Relaxed structures from a DFT study of Ti on Sb's site in Sb2Te3 (R-3m)

They can include metastable forms and reference structures, such as a clean host or a free molecule. Learned potentials proposed many of the starting structures, and made any amorphous part.

A periodic cell (Sb19Te30Ti, charge +1), relaxed in r2SCAN+rVV10:
50
Lattice="10.7161 -3.7122 0 -4.2864 2.4748 -10.3073 0 14.8487 0" pbc="T T T"
Te -2.166 6.19 -10.263
Te 2.142 6.171 -10.285
Te 6.422 6.186 -10.266
Te -0.004 9.893 -10.285
Te 4.279 9.901 -10.306
Te 0.122 2.398 -10.212
Te 4.14 2.401 -10.18
Te 2.165 13.758 -10.23
Ti 2.133 1.226 -8.551
Sb 0.049 12.365 -8.357
Sb -2.129 16.105 -8.36
Sb 6.386 1.237 -8.293
Sb -0.034 4.949 -8.308
Sb 4.269 4.934 -8.297
Sb 2.154 8.643 -8.327
Sb -2.136 8.663 -8.277
Sb 6.45 8.666 -8.312
Sb 4.287 12.353 -8.346
Te 4.064 0.101 -6.826
Te 2.096 3.464 -6.838
Te 0.177 14.946 -6.849
Te -2.177 3.724 -6.603
Te 6.407 3.722 -6.599
Te 0.007 7.406 -6.604
Te 4.286 7.428 -6.619
Te -2.125 11.197 -6.611
Te 2.134 11.15 -6.634
Te 6.417 11.18 -6.639
Te 6.424 -1.214 -3.758
Te 4.3 2.493 -3.657
Te 8.588 2.462 -3.657
Te 6.448 6.171 -3.669
Te 0.01 9.873 -3.661
Te 4.288 9.888 -3.687
Te 8.624 9.921 -3.723
Te 2.162 13.602 -3.7
Te 0.045 2.498 -3.644
Te 2.157 6.166 -3.633
Sb 8.576 -2.471 -2.05
Sb 2.12 1.236 -1.965
Sb 6.421 1.253 -2.013
Sb 6.442 8.635 -2.038
Sb 0.016 12.376 -1.966
Sb 4.283 12.376 -2.035
Sb 4.28 4.945 -1.904
Sb 0.02 5.009 -1.934
Sb 8.574 4.962 -1.933
Sb 2.13 8.682 -1.941
Te -0.006 0.014 -0.015
Te 2.145 11.16 -0.01

A periodic cell (Sb19Te30Ti, charge -1, net moment 2 μB), relaxed in r2SCAN+rVV10 with forces of up to 0.12 eV/Å left:
50
Lattice="10.7161 -3.7122 0 -4.2864 2.4748 -10.3073 0 14.8487 0" pbc="T T T"
Te -2.157 6.187 -10.272
Te 2.149 6.174 -10.285
Te 6.433 6.188 -10.28
Te 0.009 9.889 -10.295
Te 4.291 9.911 -10.305
Te 2.145 13.732 -10.273
Te 0.098 2.411 -10.247
Te 4.171 2.431 -10.232
Ti 2.131 1.247 -8.528
Sb -2.109 16.094 -8.369
Sb 6.373 1.235 -8.323
Sb 0.003 4.93 -8.298
Sb 4.28 4.928 -8.283
Sb 2.171 8.649 -8.327
Sb -2.118 8.659 -8.295
Sb 6.459 8.682 -8.342
Sb 0.031 12.381 -8.343
Sb 4.274 12.383 -8.34
Te 4.085 0.115 -6.79
Te 2.111 3.487 -6.808
Te 0.146 14.933 -6.829
Te 6.412 11.187 -6.653
Te -2.179 3.727 -6.625
Te 6.42 3.718 -6.609
Te 0.006 7.41 -6.606
Te 4.286 7.43 -6.616
Te -2.136 11.199 -6.615
Te 2.133 11.166 -6.625
Te 6.43 -1.219 -3.743
Te 4.296 2.489 -3.656
Te 6.446 6.166 -3.656
Te 0.014 9.853 -3.666
Te 4.298 9.869 -3.689
Te 8.617 9.902 -3.719
Te 2.164 13.616 -3.701
Te 0.041 2.502 -3.643
Te 8.587 2.475 -3.645
Te 2.147 6.141 -3.623
Sb 8.555 -2.475 -2.001
Sb 2.117 1.244 -1.973
Sb 6.411 1.262 -2.003
Sb 6.434 8.648 -2.027
Sb 0.005 12.376 -1.997
Sb 4.288 12.367 -2.026
Sb 0.001 4.974 -1.922
Sb 4.274 4.952 -1.874
Sb 8.565 4.96 -1.908
Sb 2.116 8.649 -1.942
Te -0.01 0.007 -0.026
Te 2.153 11.152 -0.018

A periodic cell (Sb19Te30Ti, net moment 1 μB), relaxed in r2SCAN+rVV10 with forces of up to 0.12 eV/Å left:
50
Lattice="10.7161 -3.7122 0 -4.2864 2.4748 -10.3073 0 14.8487 0" pbc="T T T"
Te -2.16 6.189 -10.27
Te 2.147 6.177 -10.282
Te 6.433 6.188 -10.281
Te 0.007 9.892 -10.298
Te 4.28 9.9 -10.306
Te 2.15 13.73 -10.257
Te 0.096 2.408 -10.232
Te 4.169 2.428 -10.208
Ti 2.128 1.24 -8.536
Sb -2.115 16.092 -8.357
Sb 6.371 1.242 -8.308
Sb -0.014 4.927 -8.301
Sb 4.275 4.934 -8.294
Sb 2.158 8.646 -8.32
Sb -2.124 8.666 -8.289
Sb 6.448 8.674 -8.323
Sb 0.026 12.386 -8.335
Sb 4.28 12.366 -8.349
Te 4.084 0.098 -6.806
Te 2.117 3.488 -6.821
Te 0.149 14.927 -6.819
Te -2.173 3.719 -6.612
Te 6.41 3.724 -6.605
Te 0.005 7.409 -6.605
Te 4.273 7.434 -6.611
Te -2.14 11.199 -6.605
Te 2.129 11.167 -6.628
Te 6.412 11.176 -6.645
Te 6.432 -1.211 -3.754
Te 0.043 2.502 -3.654
Te 8.587 2.46 -3.661
Te 6.443 6.164 -3.667
Te 0.012 9.871 -3.662
Te 4.296 9.874 -3.698
Te 8.621 9.914 -3.724
Te 2.162 13.599 -3.705
Te 4.305 2.491 -3.648
Te 2.15 6.153 -3.633
Sb 8.572 -2.478 -2.009
Sb 2.124 1.244 -1.983
Sb 6.427 1.255 -2.002
Sb 6.439 8.649 -2.036
Sb 0.013 12.381 -1.976
Sb 4.295 12.362 -2.046
Sb 0.007 4.984 -1.933
Sb 4.277 4.962 -1.878
Sb 8.571 4.965 -1.933
Sb 2.12 8.656 -1.93
Te -0.002 0.016 -0.019
Te 2.15 11.156 -0.014

A periodic cell (Sb37Te57Ti, charge +1), relaxed in r2SCAN+rVV10:
95
Lattice="-4.2864 9.8991 -10.3073 -15.0026 3.7122 0 -4.2864 12.3739 10.3073" pbc="T T T"
Sb -17.154 12.366 -8.336
Sb -12.87 12.36 -8.344
Sb -8.575 12.364 -8.341
Te -4.281 7.422 -6.657
Te -14.99 11.132 -6.666
Te -10.708 11.132 -6.659
Te -6.421 11.136 -6.656
Te -12.842 14.841 -6.676
Te -8.567 14.834 -6.652
Te -17.14 14.851 -6.66
Te -4.296 9.905 -3.661
Te -12.854 17.323 -3.688
Te -10.715 6.191 -3.646
Te -6.422 6.207 -3.64
Te -17.135 9.916 -3.647
Te -12.842 9.906 -3.633
Te -8.554 9.895 -3.643
Te -15.001 13.602 -3.642
Te -10.699 13.61 -3.625
Te -6.415 13.619 -3.643
Te -17.163 17.317 -3.637
Te -8.556 17.322 -3.646
Sb -4.272 4.938 -1.976
Sb -12.85 4.963 -1.972
Sb -8.567 4.959 -1.953
Sb -14.978 8.673 -1.956
Sb -10.694 8.661 -1.952
Sb -6.416 8.67 -1.973
Sb -17.131 12.377 -1.989
Sb -8.585 12.4 -1.988
Sb -19.29 16.102 -1.976
Sb -14.987 16.101 -1.972
Sb -12.844 19.825 -1.97
Sb -8.549 19.808 -1.968
Sb -12.853 12.363 -1.925
Sb -10.69 16.122 -1.944
Sb -6.408 16.11 -1.946
Sb -17.155 19.819 -1.944
Te -15 3.716 0.004
Te -10.711 3.716 0.001
Te -6.422 3.72 0.001
Te -2.137 3.724 0.007
Te -12.851 7.431 0
Te -8.566 7.426 0.01
Te -15.007 11.143 -0.001
Te -10.701 11.139 0.01
Te -12.851 14.842 0.019
Te -8.571 14.84 0.012
Te -19.288 18.56 0.006
Te -15.008 18.57 0.012
Te -10.721 18.562 0.008
Te -21.433 22.276 0.007
Te -17.149 22.277 0
Te -12.863 22.272 0.003
Te -4.292 7.595 0.106
Te -6.29 11.041 0.119
Te -17.268 14.78 0.098
Ti -4.299 9.895 1.75
Sb -15.01 6.176 1.966
Sb -10.729 6.178 1.959
Sb -6.424 6.172 1.967
Sb -17.182 9.893 1.951
Sb -12.885 9.904 1.963
Sb -8.579 9.892 1.975
Sb -15.018 13.622 1.975
Sb -10.728 13.611 1.986
Sb -6.444 13.585 1.974
Sb -17.144 17.32 1.972
Sb -12.871 17.32 1.975
Sb -8.588 17.316 1.971
Sb -19.3 21.021 1.966
Sb -15.002 21.031 1.976
Sb -10.725 21.029 1.974
Te -17.361 12.495 3.426
Te -19.284 15.842 3.429
Te -6.245 8.758 3.478
Te -15.028 8.682 3.628
Te -10.722 8.674 3.63
Te -6.43 16.069 3.64
Te -12.881 12.38 3.659
Te -8.58 12.376 3.663
Te -15 16.09 3.664
Te -10.719 16.096 3.661
Te -17.148 19.787 3.656
Te -12.855 19.8 3.659
Te -15.007 11.146 6.672
Te -10.723 11.142 6.66
Te -6.421 11.161 6.664
Te -17.16 14.855 6.654
Te -12.865 14.856 6.665
Te -8.576 14.89 6.682
Te -19.294 18.568 6.662
Sb -15.002 13.632 8.341
Sb -10.725 13.611 8.353
Sb -6.398 13.621 8.352

A periodic cell (Sb37Te57Ti, charge -1, net moment 2 μB), relaxed in r2SCAN+rVV10:
95
Lattice="-4.2864 9.8991 -10.3073 -15.0026 3.7122 0 -4.2864 12.3739 10.3073" pbc="T T T"
Sb -12.859 12.371 -8.354
Sb -17.148 12.373 -8.336
Sb -8.584 12.379 -8.349
Te -4.286 7.421 -6.655
Te -14.989 11.147 -6.661
Te -10.708 11.141 -6.664
Te -6.433 11.148 -6.66
Te -17.145 14.858 -6.662
Te -12.857 14.852 -6.668
Te -8.576 14.859 -6.648
Te -10.716 6.19 -3.65
Te -17.142 9.908 -3.654
Te -4.301 9.918 -3.658
Te -12.868 17.317 -3.68
Te -6.418 6.207 -3.638
Te -12.855 9.908 -3.639
Te -8.559 9.907 -3.644
Te -15.007 13.61 -3.637
Te -10.698 13.607 -3.633
Te -6.425 13.625 -3.639
Te -17.17 17.321 -3.626
Te -8.569 17.322 -3.631
Sb -12.858 4.96 -1.971
Sb -8.559 4.96 -1.962
Sb -4.269 4.979 -1.957
Sb -14.993 8.669 -1.966
Sb -10.7 8.67 -1.957
Sb -6.412 8.687 -1.951
Sb -17.141 12.384 -1.971
Sb -8.567 12.391 -1.975
Sb -19.286 16.099 -1.956
Sb -15.002 16.083 -1.955
Sb -12.874 19.795 -1.965
Sb -8.574 19.808 -1.966
Sb -12.845 12.377 -1.932
Sb -10.71 16.097 -1.934
Sb -6.418 16.1 -1.942
Sb -17.141 19.816 -1.949
Te -15.001 3.718 0.005
Te -10.716 3.716 -0.001
Te -6.43 3.719 -0.013
Te -2.143 3.72 -0.005
Te -12.858 7.433 -0.005
Te -8.568 7.427 0.001
Te -15.011 11.144 -0.003
Te -10.714 11.141 -0.005
Te -12.855 14.845 0.008
Te -8.579 14.847 0.002
Te -19.287 18.561 0.014
Te -15.003 18.573 0.007
Te -10.721 18.562 0.01
Te -21.434 22.28 0.012
Te -17.148 22.274 0.005
Te -12.861 22.272 0.005
Te -4.297 7.551 0.074
Te -6.337 11.073 0.079
Te -17.237 14.804 0.071
Ti -4.29 9.897 1.808
Sb -15.017 6.19 1.964
Sb -10.721 6.189 1.954
Sb -6.439 6.208 2.002
Sb -17.179 9.925 1.967
Sb -12.873 9.904 1.965
Sb -8.549 9.886 1.986
Sb -15.049 13.59 1.992
Sb -10.727 13.603 1.973
Sb -6.417 13.567 1.992
Sb -17.178 17.31 2.011
Sb -12.89 17.311 1.966
Sb -8.585 17.308 1.971
Sb -19.302 21.022 1.971
Sb -15.014 21.021 1.966
Sb -10.726 21.028 1.972
Te -6.284 8.75 3.525
Te -17.296 12.459 3.505
Te -19.295 15.888 3.492
Te -15.016 8.684 3.635
Te -10.715 8.668 3.632
Te -12.867 12.374 3.657
Te -8.576 12.371 3.664
Te -15.016 16.073 3.666
Te -10.724 16.08 3.653
Te -6.424 16.071 3.651
Te -17.151 19.798 3.664
Te -12.861 19.795 3.654
Te -15.006 11.144 6.674
Te -10.722 11.14 6.662
Te -6.431 11.157 6.669
Te -17.155 14.853 6.654
Te -12.864 14.853 6.661
Te -8.579 14.893 6.686
Te -19.293 18.564 6.657
Sb -15.005 13.621 8.337
Sb -10.714 13.638 8.363
Sb -6.418 13.628 8.357

A periodic cell (Sb37Te57Ti, net moment 1 μB), relaxed in r2SCAN+rVV10:
95
Lattice="-4.2864 9.8991 -10.3073 -15.0026 3.7122 0 -4.2864 12.3739 10.3073" pbc="T T T"
Te -4.287 9.903 -10.301
Sb -17.155 12.371 -8.334
Sb -12.869 12.369 -8.343
Sb -8.578 12.37 -8.347
Te -4.285 7.422 -6.656
Te -14.993 11.141 -6.659
Te -10.708 11.138 -6.662
Te -6.428 11.141 -6.658
Te -12.853 14.85 -6.673
Te -8.572 14.843 -6.654
Te -17.146 14.855 -6.661
Te -4.3 9.906 -3.656
Te -12.857 17.319 -3.684
Te -10.717 6.193 -3.645
Te -6.422 6.206 -3.637
Te -17.142 9.913 -3.644
Te -12.848 9.907 -3.634
Te -8.557 9.903 -3.638
Te -15.007 13.605 -3.632
Te -10.701 13.604 -3.625
Te -6.421 13.623 -3.638
Te -17.165 17.318 -3.627
Te -8.564 17.322 -3.63
Sb -12.854 4.961 -1.968
Sb -8.567 4.961 -1.955
Sb -4.277 4.954 -1.967
Sb -14.984 8.667 -1.957
Sb -10.698 8.669 -1.952
Sb -17.14 12.376 -1.975
Sb -8.583 12.395 -1.976
Sb -19.294 16.101 -1.965
Sb -14.987 16.1 -1.964
Sb -12.852 19.813 -1.966
Sb -8.563 19.812 -1.962
Sb -6.416 8.676 -1.95
Sb -12.855 12.368 -1.925
Sb -10.698 16.104 -1.933
Sb -6.417 16.107 -1.939
Sb -17.148 19.82 -1.942
Te -10.715 3.718 0.003
Te -6.429 3.718 -0.004
Te -2.143 3.717 -0.004
Te -12.857 7.431 -0.001
Te -8.57 7.427 0.007
Te -15.011 11.141 0
Te -10.708 11.141 0.008
Te -12.854 14.844 0.018
Te -8.578 14.847 0.006
Te -19.288 18.561 0.013
Te -15.006 18.571 0.012
Te -10.72 18.56 0.011
Te -21.436 22.278 0.013
Te -17.148 22.274 0.007
Te -12.863 22.268 0.005
Te -4.29 7.559 0.089
Te -6.318 11.065 0.103
Te -17.249 14.792 0.09
Ti -4.296 9.895 1.76
Sb -15.018 6.186 1.965
Sb -10.729 6.186 1.96
Sb -6.431 6.192 1.974
Sb -17.175 9.911 1.965
Sb -12.881 9.901 1.969
Sb -8.564 9.891 1.975
Sb -15.035 13.601 1.988
Sb -10.724 13.608 1.982
Sb -6.424 13.58 1.988
Sb -17.171 17.31 1.991
Sb -12.884 17.315 1.97
Sb -8.587 17.308 1.974
Sb -19.303 21.022 1.974
Sb -15.011 21.026 1.973
Sb -10.728 21.027 1.973
Te -6.272 8.741 3.502
Te -17.331 12.47 3.464
Te -19.289 15.88 3.47
Te -15.019 8.678 3.64
Te -10.719 8.671 3.632
Te -12.871 12.374 3.66
Te -8.574 12.37 3.665
Te -15.009 16.08 3.664
Te -10.723 16.092 3.661
Te -6.425 16.075 3.655
Te -17.152 19.795 3.662
Te -12.858 19.798 3.657
Te -15.008 11.148 6.679
Te -10.72 11.141 6.665
Te -6.427 11.156 6.668
Te -17.156 14.852 6.66
Te -12.865 14.855 6.668
Te -8.576 14.885 6.685
Te -19.295 18.563 6.664
Sb -15.004 13.626 8.347
Sb -10.72 13.62 8.361
Sb -6.411 13.627 8.364

A periodic cell (Sb37Te57Ti, charge +1), relaxed in r2SCAN+rVV10:
95
Lattice="-4.2864 9.8991 -10.3073 -15.0026 3.7122 0 -4.2864 12.3739 10.3073" pbc="T T T"
Sb -17.142 12.373 -8.314
Sb -12.863 12.373 -8.321
Sb -8.575 12.371 -8.322
Te -4.284 7.424 -6.621
Te -14.999 11.134 -6.621
Te -10.716 11.131 -6.622
Te -6.429 11.138 -6.62
Te -8.568 14.848 -6.618
Te -17.147 14.855 -6.619
Te -12.844 14.861 -6.628
Te -10.711 6.188 -3.677
Te -6.428 6.208 -3.67
Te -17.132 9.918 -3.679
Te -12.844 9.902 -3.671
Te -8.553 9.89 -3.673
Te -4.283 9.901 -3.701
Te -14.997 13.601 -3.673
Te -10.689 13.604 -3.664
Te -6.406 13.613 -3.676
Te -17.156 17.316 -3.676
Te -12.866 17.318 -3.663
Te -8.577 17.326 -3.678
Sb -4.282 4.926 -2.003
Sb -12.855 4.953 -1.989
Sb -8.578 4.951 -1.962
Sb -14.985 8.662 -1.975
Sb -10.711 8.656 -1.964
Sb -6.425 8.665 -1.993
Sb -17.14 12.378 -2.001
Sb -8.591 12.393 -2.005
Sb -19.289 16.092 -1.995
Sb -14.973 16.108 -2.002
Sb -6.42 16.107 -1.967
Sb -17.157 19.814 -1.969
Sb -12.858 19.827 -1.974
Sb -8.561 19.803 -1.983
Sb -12.86 12.359 -1.939
Sb -10.694 16.107 -1.948
Te -15 3.716 0.005
Te -10.712 3.715 0.006
Te -6.423 3.723 0.008
Te -2.144 3.724 0.007
Te -12.854 7.428 0.001
Te -8.567 7.428 0.008
Te -15.001 11.14 -0.004
Te -10.703 11.139 0.01
Te -12.865 14.848 0.014
Te -8.569 14.841 0.013
Te -19.288 18.561 -0.005
Te -15.01 18.557 0.004
Te -10.721 18.561 0.008
Te -21.435 22.277 0.004
Te -17.15 22.279 -0.004
Te -12.863 22.276 0.01
Te -4.285 7.593 0.114
Te -6.284 11.055 0.119
Te -17.287 14.77 0.111
Ti -4.29 9.901 1.766
Sb -15.006 6.185 1.983
Sb -10.718 6.19 1.979
Sb -6.419 6.193 1.983
Sb -17.166 9.905 1.98
Sb -12.869 9.908 1.982
Sb -8.56 9.898 1.993
Sb -15.02 13.626 1.986
Sb -10.724 13.615 1.992
Sb -6.432 13.59 1.987
Sb -17.144 17.314 1.977
Sb -12.861 17.327 1.986
Sb -8.581 17.322 1.984
Sb -19.295 21.021 1.984
Sb -15.001 21.033 1.984
Sb -10.717 21.04 1.99
Te -6.231 8.775 3.469
Te -17.349 12.491 3.466
Te -19.288 15.858 3.465
Te -15.02 8.679 3.673
Te -10.706 8.674 3.679
Te -12.888 12.388 3.681
Te -8.579 12.38 3.693
Te -15.01 16.092 3.688
Te -10.721 16.093 3.692
Te -6.429 16.065 3.676
Te -17.153 19.778 3.676
Te -12.861 19.805 3.687
Te -15.014 11.146 6.625
Te -10.716 11.147 6.625
Te -6.429 11.136 6.622
Te -17.156 14.849 6.615
Te -12.856 14.856 6.63
Te -8.567 14.876 6.642
Te -19.289 18.553 6.626
Sb -15.008 13.623 8.32
Sb -10.732 13.609 8.344
Sb -6.403 13.604 8.339

A periodic cell (Sb37Te57Ti, net moment 1 μB), relaxed in r2SCAN+rVV10:
95
Lattice="-4.2864 9.8991 -10.3073 -15.0026 3.7122 0 -4.2864 12.3739 10.3073" pbc="T T T"
Te -4.286 9.902 -10.302
Sb -17.145 12.378 -8.315
Sb -12.861 12.381 -8.319
Sb -8.578 12.378 -8.328
Te -4.287 7.426 -6.62
Te -15.001 11.144 -6.618
Te -10.716 11.137 -6.623
Te -6.435 11.144 -6.623
Te -17.151 14.857 -6.617
Te -12.853 14.862 -6.621
Te -8.571 14.854 -6.618
Te -10.713 6.19 -3.679
Te -6.425 6.203 -3.672
Te -17.142 9.917 -3.678
Te -12.851 9.903 -3.672
Te -8.559 9.899 -3.672
Te -4.285 9.902 -3.69
Te -14.999 13.605 -3.669
Te -10.697 13.604 -3.663
Te -6.412 13.614 -3.671
Te -17.156 17.317 -3.67
Te -12.869 17.312 -3.662
Te -8.58 17.324 -3.675
Sb -4.287 4.941 -1.994
Sb -12.86 4.953 -1.986
Sb -8.573 4.954 -1.968
Sb -14.995 8.659 -1.976
Sb -10.711 8.664 -1.969
Sb -6.421 8.669 -1.971
Sb -17.146 12.377 -1.982
Sb -8.592 12.389 -1.996
Sb -19.29 16.09 -1.982
Sb -14.972 16.106 -1.997
Sb -6.43 16.105 -1.965
Sb -17.154 19.813 -1.968
Sb -12.866 19.811 -1.97
Sb -8.575 19.805 -1.985
Sb -12.863 12.363 -1.941
Sb -10.696 16.092 -1.937
Te -10.714 3.718 0.006
Te -6.428 3.717 -0.003
Te -2.145 3.713 -0.004
Te -12.857 7.432 0.001
Te -8.571 7.429 0.007
Te -15.005 11.14 0.001
Te -10.708 11.141 0.008
Te -12.864 14.846 0.013
Te -8.575 14.844 0.007
Te -19.291 18.565 0.006
Te -15.009 18.56 0.003
Te -10.722 18.559 0.011
Te -21.436 22.277 0.008
Te -17.15 22.277 0.004
Te -12.863 22.272 0.008
Te -4.288 7.555 0.093
Te -6.319 11.075 0.099
Te -17.263 14.783 0.1
Ti -4.29 9.903 1.787
Sb -15.01 6.194 1.983
Sb -10.719 6.194 1.986
Sb -6.422 6.211 1.99
Sb -17.164 9.921 1.991
Sb -12.867 9.906 1.991
Sb -8.548 9.895 1.997
Sb -15.034 13.609 1.998
Sb -10.72 13.613 1.992
Sb -6.41 13.587 2.002
Sb -17.171 17.306 1.994
Sb -12.875 17.319 1.982
Sb -8.579 17.315 1.987
Sb -19.298 21.026 1.994
Sb -15.011 21.027 1.984
Sb -10.721 21.037 1.99
Te -6.267 8.753 3.505
Te -17.313 12.462 3.505
Te -19.292 15.906 3.518
Te -15.013 8.678 3.685
Te -10.709 8.67 3.683
Te -12.879 12.382 3.689
Te -8.572 12.374 3.697
Te -15.021 16.085 3.694
Te -10.723 16.09 3.692
Te -6.428 16.076 3.689
Te -17.158 19.787 3.688
Te -12.865 19.8 3.687
Te -15.013 11.146 6.629
Te -10.716 11.142 6.629
Te -6.433 11.131 6.627
Te -17.154 14.85 6.617
Te -12.857 14.854 6.633
Te -8.571 14.873 6.644
Te -19.29 18.558 6.629
Sb -15.01 13.62 8.324
Sb -6.417 13.613 8.346
Sb -10.728 13.616 8.351

A periodic cell (Sb19Te30Ti, charge +1), relaxed in HSE06:
50
Lattice="10.7161 -3.7122 0 -4.2864 2.4748 -10.3073 0 14.8487 0" pbc="T T T"
Te -2.155 6.189 -10.268
Te 2.142 6.173 -10.289
Te 6.419 6.183 -10.277
Te -0.005 9.897 -10.285
Te 4.281 9.905 -10.304
Te 0.134 2.39 -10.2
Te 4.128 2.396 -10.166
Te 2.163 13.772 -10.212
Ti 2.134 1.225 -8.597
Sb 0.055 12.37 -8.358
Sb 4.28 12.357 -8.355
Sb -2.122 16.109 -8.371
Sb 6.378 1.235 -8.305
Sb -0.028 4.939 -8.314
Sb 4.271 4.925 -8.303
Sb 2.156 8.639 -8.342
Sb -2.131 8.661 -8.298
Sb 6.452 8.666 -8.323
Te 4.045 0.115 -6.876
Te 2.104 3.447 -6.889
Te 0.2 14.963 -6.901
Te 4.287 7.431 -6.66
Te 2.136 11.149 -6.67
Te -2.122 11.187 -6.652
Te 6.414 11.173 -6.685
Te -2.178 3.72 -6.642
Te 6.413 3.72 -6.639
Te 0 7.411 -6.644
Te 6.433 -1.224 -3.716
Te 4.281 9.89 -3.658
Te 8.607 9.92 -3.672
Te 2.168 13.593 -3.657
Te 0.04 2.484 -3.603
Te 4.31 2.499 -3.613
Te 8.587 2.466 -3.625
Te 2.14 6.17 -3.583
Te 6.451 6.186 -3.626
Te 0.008 9.874 -3.622
Sb 8.573 -2.479 -2.028
Sb 2.113 1.239 -1.964
Sb 6.422 1.253 -2.007
Sb 6.433 8.63 -2.027
Sb 4.285 12.374 -2.023
Sb 0.021 5.02 -1.929
Sb 4.279 4.951 -1.878
Sb 8.58 4.965 -1.913
Sb 2.128 8.695 -1.924
Sb 0.017 12.374 -1.949
Te -0.004 0.009 -0.013
Te 2.142 11.158 -0.012

A periodic cell (Sb19Te30Ti, net moment 1 μB), relaxed in HSE06:
50
Lattice="10.7161 -3.7122 0 -4.2864 2.4748 -10.3073 0 14.8487 0" pbc="T T T"
Te -2.155 6.196 -10.283
Te 2.145 6.179 -10.293
Te -4.283 9.902 -10.301
Te -0.001 9.89 -10.301
Te 2.153 13.722 -10.265
Te 0.108 2.412 -10.222
Te 4.171 2.423 -10.21
Ti 2.134 1.233 -8.57
Sb 4.277 12.377 -8.363
Sb -2.1 16.088 -8.361
Sb 6.362 1.229 -8.318
Sb -0.007 4.923 -8.306
Sb 4.263 4.915 -8.301
Sb 2.153 8.646 -8.335
Sb -2.129 8.662 -8.313
Sb 6.445 8.671 -8.33
Sb 0.036 12.401 -8.34
Te 4.095 0.086 -6.833
Te 2.12 3.526 -6.848
Te 0.14 14.921 -6.845
Te 4.274 7.437 -6.656
Te -2.138 11.184 -6.65
Te 2.135 11.167 -6.669
Te 6.409 11.162 -6.689
Te -2.165 3.71 -6.645
Te 6.411 3.717 -6.643
Te -0.011 7.428 -6.641
Te 6.444 -1.229 -3.699
Te 4.289 9.888 -3.661
Te 8.603 9.909 -3.663
Te 2.157 13.601 -3.659
Te 0.04 2.485 -3.612
Te 4.312 2.487 -3.614
Te 8.588 2.464 -3.633
Te 2.143 6.171 -3.589
Te 6.447 6.174 -3.629
Te 0.014 9.876 -3.63
Sb 8.574 -2.48 -1.977
Sb 2.12 1.25 -1.977
Sb 6.428 1.253 -2.002
Sb 6.437 8.641 -2.026
Sb 0.007 12.377 -1.961
Sb 4.292 12.367 -2.021
Sb 0.02 5.002 -1.938
Sb 4.276 4.965 -1.865
Sb 8.576 4.965 -1.922
Sb 2.123 8.673 -1.92
Te -0.002 0.008 -0.019
Te 8.568 7.424 -0.001
Te 2.14 11.152 -0.009

A periodic cell (Sb19Te30Ti, charge -1, net moment 2 μB), relaxed in HSE06:
50
Lattice="10.7161 -3.7122 0 -4.2864 2.4748 -10.3073 0 14.8487 0" pbc="T T T"
Te 0.057 2.432 -10.261
Te 2.147 6.183 -10.303
Te 2.148 13.691 -10.298
Te 4.211 2.439 -10.243
Ti 2.129 1.226 -8.534
Sb -2.093 16.071 -8.358
Sb 6.372 1.207 -8.323
Sb 0.017 4.911 -8.306
Sb 4.257 4.908 -8.3
Sb -2.125 8.65 -8.33
Sb 2.16 8.659 -8.346
Sb 6.448 8.679 -8.341
Sb 0.017 12.415 -8.331
Sb 4.294 12.407 -8.334
Te 4.173 0.069 -6.78
Te 2.116 3.573 -6.799
Te 0.067 14.899 -6.8
Te 4.269 7.431 -6.663
Te -2.147 11.169 -6.655
Te 2.136 11.187 -6.662
Te 6.412 11.152 -6.673
Te -2.145 3.702 -6.643
Te 6.413 3.711 -6.648
Te -0.007 7.435 -6.644
Te 6.442 -1.232 -3.693
Te 4.298 9.886 -3.659
Te 8.598 9.905 -3.665
Te 2.158 13.618 -3.666
Te 0.028 2.492 -3.629
Te 4.309 2.478 -3.618
Te 8.582 2.47 -3.63
Te 2.139 6.172 -3.598
Te 6.447 6.174 -3.635
Te 0.018 9.877 -3.638
Sb 8.575 -2.466 -1.966
Sb 2.127 1.248 -1.971
Sb 6.428 1.247 -1.984
Sb 6.431 8.652 -2.017
Sb -0.002 12.383 -1.979
Sb 4.294 12.378 -2.005
Sb 0 4.974 -1.932
Sb 4.265 4.964 -1.872
Sb 8.564 4.962 -1.916
Sb 2.119 8.657 -1.932
Te -0.006 0.014 -0.034
Te 2.135 3.729 -0.004
Te 0.008 7.43 -0.004
Te 4.293 7.414 0.001
Te 8.575 7.422 -0.006
Te 2.144 11.152 -0.014

A periodic cell (Sb19Te30Ti, charge +1), relaxed in DD-RSH-CAM:
50
Lattice="10.7161 -3.7122 0 -4.2864 2.4748 -10.3073 0 14.8487 0" pbc="T T T"
Te -2.157 6.19 -10.263
Te 2.141 6.172 -10.29
Te 6.421 6.181 -10.272
Te -0.006 9.893 -10.285
Te 4.282 9.904 -10.303
Te 0.135 2.388 -10.189
Te 4.126 2.399 -10.164
Te 2.163 13.775 -10.207
Ti 2.141 1.226 -8.588
Sb 0.05 12.365 -8.355
Sb -2.129 16.102 -8.362
Sb 6.375 1.238 -8.296
Sb -0.027 4.946 -8.304
Sb 4.271 4.93 -8.296
Sb 2.152 8.641 -8.331
Sb -2.133 8.666 -8.287
Sb 6.457 8.663 -8.316
Sb 4.281 12.358 -8.349
Te 4.022 0.122 -6.854
Te 2.101 3.422 -6.881
Te 0.219 14.973 -6.896
Te 6.404 11.172 -6.656
Te -2.183 3.722 -6.611
Te 6.414 3.723 -6.605
Te -0.005 7.416 -6.612
Te 4.29 7.438 -6.633
Te 2.136 11.148 -6.639
Te -2.124 11.185 -6.617
Te 6.431 -1.223 -3.753
Te 8.59 2.468 -3.661
Te 6.461 6.185 -3.66
Te 4.286 9.894 -3.699
Te 8.607 9.915 -3.702
Te 2.172 13.589 -3.68
Te 0.041 2.491 -3.623
Te 4.315 2.499 -3.632
Te 2.138 6.17 -3.6
Te 0.011 9.868 -3.648
Sb 8.569 -2.473 -2.037
Sb 2.122 1.234 -1.966
Sb 6.429 1.247 -2.009
Sb 6.429 8.638 -2.029
Sb 0.015 12.375 -1.964
Sb 4.289 12.371 -2.027
Sb 0.007 5.009 -1.93
Sb 4.285 4.958 -1.898
Sb 8.576 4.961 -1.926
Sb 2.137 8.694 -1.936
Te -0.005 0.011 -0.016
Te 2.141 11.156 -0.011
